Crystal record: InGa7Se4S4 (Cm)

The starting structure is that of GaSe (P6_3/mmc), with 1/2 of the Se replaced by S and 1/8 of the Ga replaced by In in one ordered arrangement.

PBE+D3(BJ): plane-wave DFT (VASP), gave the structure
HSE06@PBE: hybrid DFT (GPAW), at the PBE+D3(BJ) geometry
PET-OMAD-S+D3(BJ): machine-learned potential, relaxed for itself

Computing times, on virtual CPUs of a shared server
Method | k-points | One run
PBE+D3(BJ) (VASP) | 7×4×7 | not given
r2SCAN+D3(BJ) (GPAW) | 7×4×7 | 41 min on 8 CPUs
HSE06@PBE (GPAW) | 4×2×4 | 25 min on 4 CPUs
PET-OMAD-S+D3(BJ) | n/a | under 1 s on 1 CPU
One run is the wall time to compute the 16-atom cell from scratch, at fixed geometry with those k-points, plus any analysis of its bands, orbitals and charges, which differs between methods.

The formation energy's elemental references include the S8 molecule.

Property | PBE+D3(BJ) | HSE06@PBE | PET-OMAD-S+D3(BJ)
Band gap (eV) | 1.07 | 1.84 | n/a
Formation energy (eV/atom) | −0.608 | n/a | −0.593
Volume per atom (Å³) | 23.62 | n/a | 22.18
Bulk modulus (GPa) | n/a | n/a | 39

In PBE+D3(BJ) the gap is direct; the valence edge is mainly S p and Se p.

At 0 K, PET-OMAD-S+D3(BJ) finds no imaginary vibration in a supercell of 64 atoms.

The crystal is monoclinic (Cm). Its primitive cell in POSCAR format:
InGa7Se4S4
1.0
-3.7074 0 0
0 6.4282 -0.0003
1.8537 3.1997 -15.8611
S Ga Se In
4 7 4 1
Direct
0.6971 0.6341 0.3941
0.1978 0.1308 0.3956
0.8005 0.8817 0.6011
0.0546 0.2752 0.1092
0.9179 0.4171 0.8357
0.165 0.4964 0.3301
0.0879 0.5695 0.1758
0.4112 0.9303 0.8225
0.6648 0.9996 0.3296
0.5875 0.0798 0.175
0.3332 0.0068 0.6663
0.4545 0.2096 0.9089
0.2908 0.3663 0.5816
0.5501 0.7783 0.1002
0.9508 0.7276 0.9016
0.8363 0.4969 0.6727